Orthorhombic Nb8B4Sn2SeS from first principles

Nb8B4Sn2SeS was derived from Nb4B2SnS (P-6m2) by replacing 50% of the S by Se in an ordered pattern.

VASP relaxed the cell in r2SCAN, with PBE PAW potentials (B, S, Se, Nb_sv, Sn_d), a 520 eV cutoff, Gaussian smearing of 0.1 eV. A copy was also relaxed with PBEsol (VASP) and the machine-learned potential SevenNet-l3i5.

Computing times, on virtual CPUs of a shared AMD EPYC server
Method | k-points | One run
r2SCAN (VASP) | 9×9×9 | 8.8 min on 16 CPUs
PBEsol (VASP) | 9×9×9 | 5.7 min on 16 CPUs
SevenNet-l3i5 | n/a | under 1 s on 1 CPU
One run is the wall time to compute the 16-atom cell from scratch, at fixed geometry with those k-points, plus any analysis of its bands, orbitals and charges, which differs between methods.

The formation energy's elemental references include the S8 molecule. The density of states is a broadened average over interpolated bands, and can be 20% or more from the value at the Fermi level itself. The k-mesh alone can make changes of about 3% in the density of states, so its trend here is hardly resolved. A review of the runs doubts the density of states, as the average over energy may be far from the value at the Fermi level itself, and can even change the other way.

The crystal is orthorhombic (Imm2). Its primitive cell in extended XYZ format, in Å:
16
Lattice="-3.3511 0 0 0 5.8201 0 1.6755 -2.91 -12.7873" pbc="T T T"
B 0 -1.939 -9.354
B -1.676 0.97 -9.399
B 0 3.881 -3.433
B -1.676 0.97 -3.389
Se -1.676 -0.967 -6.394
S 0 1.934 -6.394
Nb -1.676 2.866 -8.163
Nb 0 0.041 -8.189
Nb -1.676 2.866 -4.624
Nb 0 0.041 -4.598
Nb -1.676 -0.979 -10.518
Nb 0 1.952 -10.533
Nb -1.676 4.841 -2.269
Nb 0 1.952 -2.254
Sn 0 0.002 -0.008
Sn 0 0.002 -12.779

Method | Formation energy (eV/atom) | Volume per atom (Å³) | Bulk modulus (GPa) | Density of states within 0.4 eV of E_F (states/eV per atom)
r2SCAN | −0.715 | 15.59 | n/a | 0.38
PBEsol | −0.702 | 15.19 | n/a | 0.40
SevenNet-l3i5 | −0.577 | 15.77 | 110 | n/a

It has no band gap in r2SCAN, and the states at the Fermi level are mainly Nb d.

At 0 K, SevenNet-l3i5 finds no imaginary vibration in a supercell of 32 atoms. Its r2SCAN energy of mixing from Nb4B2SnS and Nb4B2SnSe in the P-6m2 structure is +4 meV/atom.